Computed properties of Al2ScTaO7 (Cmmm)

Al2ScTaO7 was built from La2LuTaO7 (Cmmm; itself made from La3TaO7 by substitution) by replacing Lu by Y, then replacing Y by Sc, then replacing La by Al.

Method
We optimised the atoms and lattice with plane-wave PBE in VASP, keeping the symmetry. We then ran the hybrid HSEsol (VASP) on the result. For comparison we relaxed it with the machine-learned potential MACE-MPA-0.

Computing times, on virtual CPUs of a shared server
Method | k-points | One run
PBE (VASP) | 4×4×6 | 1.8 min on 1 CPU
mBJ (VASP) | 4×4×6 | 7.1 min on 1 CPU
HSEsol (VASP) | 2×2×3 | 10 min on 1 CPU
MACE-MPA-0 | n/a | under 1 s on 1 CPU
One run is the wall time to compute the 11-atom cell from scratch, at fixed geometry with those k-points, plus any analysis of its bands, orbitals and charges, which differs between methods.

A machine-learned potential finds that this structure, once disturbed, distorts and gains at least 239 meV per atom.

Structure
The crystal is orthorhombic (Cmmm). Its primitive cell in extended XYZ format, in Å:
11
Lattice="3.3168 -4.9488 0 3.3168 4.9488 0 0 0 3.6921" pbc="T T T"
O 3.317 0 1.846
O 1.827 -1.312 0
O 4.807 -1.312 0
O 4.807 1.312 0
O 1.827 1.312 0
O 3.317 3.301 1.846
O 3.317 -3.301 1.846
Al 1.658 -2.474 1.846
Al 1.658 2.474 1.846
Sc 0 0 0
Ta 3.317 0 0

Sc has 8 O at 2.25 to 2.47 Å; Ta has 6 O at 1.85 to 1.99 Å; Al has 6 O at 1.85 to 2.19 Å.

Properties
Property | PBE | HSEsol | MACE-MPA-0
Band gap (eV) | 1.99 | 3.54 | n/a
Formation energy (eV/atom) | −2.724 | n/a | −2.882
Volume per atom (Å³) | 11.02 | n/a | 11.02
Harmonic-mean electron mass (m_e) | 0.489 | n/a | n/a
Highest TO phonon at Γ (cm⁻¹) | 911 | n/a | 934

In PBE the gap is indirect; the valence edge is mainly O p; the conduction edge is mainly Sc d and Al s.

Stability
At 0 K, PBE finds it unstable, with imaginary vibration at the zone centre (down to 287i cm⁻¹).